Computed properties of Zr2PtCu (P4/mmm)

Zr2PtCu was built from Ti2PtCu (P4/mmm; itself made from CuZr by substitution) by replacing Ti by Zr.

We optimised the atoms and lattice with plane-wave PBEsol in VASP, keeping the symmetry. For comparison we relaxed it with the machine-learned potential MACE-MPA-0.

Computing times, on virtual CPUs of a shared server
Method | k-points | One run
PBEsol (VASP) | 12×12×7 | 92 s on 1 CPU
MACE-MPA-0 | n/a | under 1 s on 1 CPU
One run is the wall time to compute the 4-atom cell from scratch, at fixed geometry with those k-points, plus any analysis of its bands, orbitals and charges, which differs between methods.

The density of states is a broadened average over interpolated bands, and can be 20% or more from the value at the Fermi level itself. The Fermi velocity is from interpolated bands, which at times puts it 10 to 20% too low.

The crystal is tetragonal (P4/mmm). Its primitive cell in fractional coordinates:
a, b, c = 3.312, 3.312, 6.376 Å; α, β, γ = 90°, 90°, 90°
Zr 0.5 0.5 0.2554
Zr 0.5 0.5 0.7446
Cu 0 0 0.5
Pt 0 0 0

At 0 K, MACE-MPA-0 finds it unstable, with imaginary vibration in a supercell of 16 atoms (down to 66i cm⁻¹).

Property | PBEsol | MACE-MPA-0
Formation energy (eV/atom) | −0.548 | −0.535
Volume per atom (Å³) | 17.48 | 18.24
Bulk modulus (GPa) | n/a | 128
Density of states at E_F (states/eV per atom) | 0.91 | n/a
Mean Fermi velocity (10⁵ m/s) | 3.7 | n/a

It has no band gap in PBEsol.